Computed properties of Pt2LaZn (P4/mmm)

This crystal was modelled from Pt2CdZn (P4/mmm) by replacing Cd by La.

How was it computed?
We optimised the atoms and lattice with plane-wave PBE in our DFT code, keeping the symmetry. For comparison we relaxed it with the machine-learned potential PET-OMAD-S, r2SCAN (our DFT code) and LDA (GPAW).

Computing times, on virtual CPUs of a shared Intel Xeon (Granite Rapids) server
Method | k-points | One run
PBE (our DFT code) | 13×13×5 | 34 s on 1 CPU
LDA (GPAW) | 13×13×5 | not given
r2SCAN (our DFT code) | 13×13×5 | 80 s on 1 CPU
PET-OMAD-S | n/a | under 1 s on 1 CPU
One run is the wall time to compute the 4-atom cell from scratch, at fixed geometry with those k-points, plus any analysis of its bands, orbitals and charges, which differs between methods.

The cell's proportions changed by 29% as it relaxed. A machine-learned potential finds that this structure, once disturbed, distorts and gains at least 13 meV per atom. The density of states is a broadened average over interpolated bands, and can be 20% or more from the value at the Fermi level itself.

Where are the atoms?
data_Pt2LaZn
_symmetry_space_group_name_H-M 'P4/mmm'
_symmetry_Int_Tables_number 123
_cell_length_a 3.433
_cell_length_b 3.433
_cell_length_c 6.664
_cell_angle_alpha 90
_cell_angle_beta 90
_cell_angle_gamma 90
loop_
_atom_site_label
_atom_site_fract_x
_atom_site_fract_y
_atom_site_fract_z
Zn1 0 0 0
La1 0 0 0.5
Pt1 0.5 0.5 0.2052

What is known of its stability?
At 0 K, PBE finds no imaginary vibration at the zone centre, though PET-OMAD-S finds almost no stiffness against one strain.

What does the calculation predict?
Property | Method and value
Formation energy (eV/atom) | PBE gives −0.703, PET-OMAD-S gives −0.731, r2SCAN gives −0.766
Volume per atom (Å³) | PBE gives 19.64, PET-OMAD-S gives 18.65, r2SCAN gives 19.22, LDA gives 18.07
Bulk modulus (GPa) | PBE gives 106
Density of states at E_F (states/eV per atom) | PBE gives 0.40, r2SCAN gives 0.37, LDA gives 0.43
Shear modulus (GPa) | PBE gives 25
Debye temperature from elasticity (K) | PBE gives 175

It has no band gap in PBE.